Computed properties of Na5AgAs2 (R-3m)

This crystal was built from Rb5AgAs2 (R-3m) by replacing Rb by Na.

Method
PBEsol: plane-wave DFT (VASP), gave the structure
HSE06: hybrid DFT (VASP), relaxed for itself
PET-OMat-S+D3(BJ): machine-learned potential, relaxed for itself
r2SCAN: meta-GGA DFT (VASP), relaxed for itself

Computing times, on virtual CPUs of a shared AMD EPYC server
Method | k-points | One run
PBEsol (VASP) | 7×7×7 | 2.4 min on 1 CPU
r2SCAN (VASP) | 7×7×7 | 3.7 min on 2 CPUs
HSE06 (VASP) | 3×3×3 | 3.1 min on 12 CPUs
PET-OMat-S+D3(BJ) | n/a | under 1 s on 1 CPU
One run is the wall time to compute the 8-atom cell from scratch, at fixed geometry with those k-points, plus any analysis of its bands, orbitals and charges, which differs between methods. Semilocal runs correct the energies, forces and stresses of HSE06 (VASP) for a coarse k-mesh, and a single run's time leaves them out.

The HSE06 k-mesh is coarse, which can put its gap about 0.05 eV off.

Structure
Trigonal, R-3m (No. 166, hexagonal axes), with a = 5.029 Å, c = 25.617 Å
As 6c (0, 0, 0.4033)
Na 3a (0, 0, 0), 6c (0, 0, 0.1216), 6c (0, 0, 0.2812)
Ag 3b (0, 0, 1/2)

Stability
At 0 K, PET-OMat-S+D3(BJ) finds no imaginary vibration in a supercell of 64 atoms.

Properties
Band gap (eV): PBEsol gives 0.32, HSE06 gives 0.90, r2SCAN gives 0.84
Formation energy (eV/atom): PBEsol gives −0.355, HSE06 gives −0.443, PET-OMat-S+D3(BJ) gives −0.392, r2SCAN gives −0.498
Volume per atom (Å³): PBEsol gives 23.38, HSE06 gives 23.80, PET-OMat-S+D3(BJ) gives 22.64, r2SCAN gives 23.41
Bulk modulus (GPa): PBEsol gives 28, PET-OMat-S+D3(BJ) gives 30
Harmonic-mean electron mass (m_e): PBEsol gives 0.120, HSE06 gives 0.141, r2SCAN gives 0.161
Harmonic-mean hole mass (m_e): PBEsol gives 0.45, HSE06 gives 0.50, r2SCAN gives 0.56
Shear modulus (GPa): PBEsol gives 11, PET-OMat-S+D3(BJ) gives 13

In PBEsol the gap is indirect; the valence edge is mainly As p; the conduction edge is mainly As s, Na s and Ag d. LMBJ in the program VASP has no result, as it failed a test of convergence. Hartree-Fock in the program VASP has no result, as it failed a test of convergence.